Crystal record: Sr4Cu2N (I4/mmm)

Sr4Cu2N was modelled from Sr4Au2N (I4/mmm) by replacing Au by Cu.

We optimised the atoms and lattice with plane-wave r2SCAN in our DFT code, keeping the symmetry. We then ran the hybrid HSE06 (our DFT code) on the result. For comparison we relaxed it with PBEsol (our DFT code) and the machine-learned potential PET-OMat-S.

Computing times, on virtual CPUs of a shared AMD EPYC server
Method | k-points | One run
r2SCAN (our DFT code) | 7×7×7 | 43 s on 1 CPU
PBEsol (our DFT code) | 7×7×7 | 38 s on 1 CPU
mTASK (VASP) | 7×7×7 | not given
r2SCAN+SOC (our DFT code) | 7×7×7 | 56 s on 2 CPUs
HISS (our DFT code) | 6×6×6 | 33 s on 6 CPUs
HSE06 (our DFT code) | 6×6×6 | 35 s on 6 CPUs
PET-OMat-S | n/a | under 1 s on 1 CPU
One run is the wall time to compute the 7-atom cell from scratch, at fixed geometry with those k-points, plus any analysis of its bands, orbitals and charges, which differs between methods.

A machine-learned potential finds that this structure, once disturbed, distorts and gains at least 6 meV per atom. HSE06 tends to make a metal's bands too wide and its moments too large, so a GGA is often nearer to measurement. The density of states is a broadened average over interpolated bands, and can be 20% or more from the value at the Fermi level itself.

The crystal is tetragonal (I4/mmm). Its primitive cell in extended XYZ format, in Å:
7
Lattice="0 -5.1474 0 -5.1474 0 0 2.5737 -2.5737 -7.7543" pbc="T T T"
N 0 0 0
Sr 0 -2.574 0
Sr -2.574 0 0
Sr -2.574 -2.574 -5.147
Sr 0 -5.147 -2.608
Cu -2.574 -2.574 -2.032
Cu 0 -5.147 -5.722

Property | r2SCAN | HSE06 | PBEsol | PET-OMat-S
Formation energy (eV/atom) | −0.166 | n/a | −0.127 | −0.156
Volume per atom (Å³) | 29.35 | n/a | 28.30 | 29.76
Bulk modulus (GPa) | n/a | n/a | 34 | 31
Density of states at E_F (states/eV per atom) | 0.50 | 0.41 | 0.52 | n/a
Shear modulus (GPa) | n/a | n/a | 17 | 16
Debye temperature from elasticity (K) | n/a | n/a | 219 | 213
Highest phonon at Γ (cm⁻¹) | n/a | n/a | 283 | 276

It has no band gap in r2SCAN, and the states at the Fermi level are mainly Sr s and Sr d. It has none in HISS or HSE06 either.

At 0 K, PBEsol finds no imaginary vibration at the zone centre, though PET-OMat-S finds it unstable, with imaginary vibration in a supercell of 56 atoms (down to 44i cm⁻¹).